Relaxed structures: Sb4Se3Te3

In Sb4Se3Te3, one Sb atom in 12 (next to 2 Se and 4 Te) was replaced by Ge or Sn. All runs used one cell of 30 atoms, in which the atoms and the lattice relaxed.

Sb4Se3Te3 (P-1), relaxed in PBE+D3(BJ) (VASP):
{"group": "P-1", "cell": {"a": 4.138, "b": 7.129, "c": 10.22, "alpha": 95.3, "beta": 101.56, "gamma": 90.13}, "sites": [["Sb", "2i", 0.0982, 0.6947, 0.1973], ["Sb", "2i", 0.4065, 0.8132, 0.8109], ["Se", "1a", 0, 0, 0], ["Se", "2i", 0.1678, 0.3785, 0.3392], ["Te", "1e", 0.5, 0.5, 0], ["Te", "2i", 0.3115, 0.1217, 0.6218]]}

Ge substituting for Sb (next to 2 Se and 4 Te) in Sb4Se3Te3 (P-1), 1 in 12, relaxed in PBE+D3(BJ) (VASP):
30
Lattice="0.7453 -4.0747 -7.0007 9.925 2.1167 0.0418 -0.8109 -8.3105 7.0872" pbc="T T T"
Se 0.762 -4.075 -6.993
Ge 8.402 -1.992 -4.758
Se 3.898 -4.093 -4.301
Te 10.256 -3.987 -3.467
Te 10.274 0.013 -3.503
Se 6.817 -1.993 -2.659
Se 6.764 -6.121 -2.594
Sb 2.107 -8.204 -2.097
Sb 2.219 -4.097 -2.107
Sb 8.129 -4.044 -1.277
Sb 8.19 0.049 -1.263
Sb 8.131 -8.232 -1.185
Te 3.776 -10.302 -0.789
Te 3.854 -6.188 -0.775
Te 3.866 -2.007 -0.806
Se -0.016 -4.115 0.025
Se -0.027 -8.267 0.06
Te 6.021 -4.097 0.896
Te 6.101 0.116 0.918
Te 6.046 -8.325 0.978
Sb 1.756 -2.061 1.345
Sb 1.705 -10.312 1.39
Sb 1.749 -6.212 1.391
Sb 7.655 -6.204 2.237
Sb 7.684 -2.002 2.203
Se 3.103 -4.141 2.734
Se 3.073 -8.266 2.76
Te 9.499 -4.101 3.585
Se 5.993 -6.183 4.436
Sb 1.292 -8.311 4.953

Sn substituting for Sb (next to 2 Se and 4 Te) in Sb4Se3Te3 (P-1), 1 in 12, relaxed in PBE+D3(BJ) (VASP):
30
Lattice="0.7592 -4.1224 -7.0523 9.9453 2.1047 0.0454 -0.7946 -8.3361 7.1016" pbc="T T T"
Sn 8.505 -2.034 -4.861
Se 3.877 -4.135 -4.344
Te 10.311 -4.109 -3.461
Se 6.817 -6.194 -2.63
Se 6.817 -2.044 -2.604
Sb 2.189 -4.137 -2.154
Sb 2.174 -8.296 -2.11
Sb 8.179 -8.264 -1.254
Sb 8.159 -4.106 -1.266
Sb 8.175 0.009 -1.281
Te 3.852 -10.365 -0.776
Te 3.847 -6.214 -0.81
Te 3.848 -2.059 -0.814
Se -0.012 -8.314 0.036
Se 0.028 0.003 -0.005
Se 9.932 -2.045 0.062
Te 6.051 -8.28 0.884
Te 6.055 -4.143 0.908
Te 6.075 -0.003 0.875
Sb 1.731 -2.072 1.337
Sb 1.73 -10.373 1.376
Sb 1.748 -6.239 1.373
Sb 7.704 -6.221 2.225
Sb 7.72 -2.061 2.203
Se 3.097 -8.308 2.744
Se 3.085 -4.16 2.722
Te -0.411 -10.395 3.572
Te -0.397 -6.249 3.551
Se 6.043 -6.219 4.441
Sb 1.392 -8.322 4.962
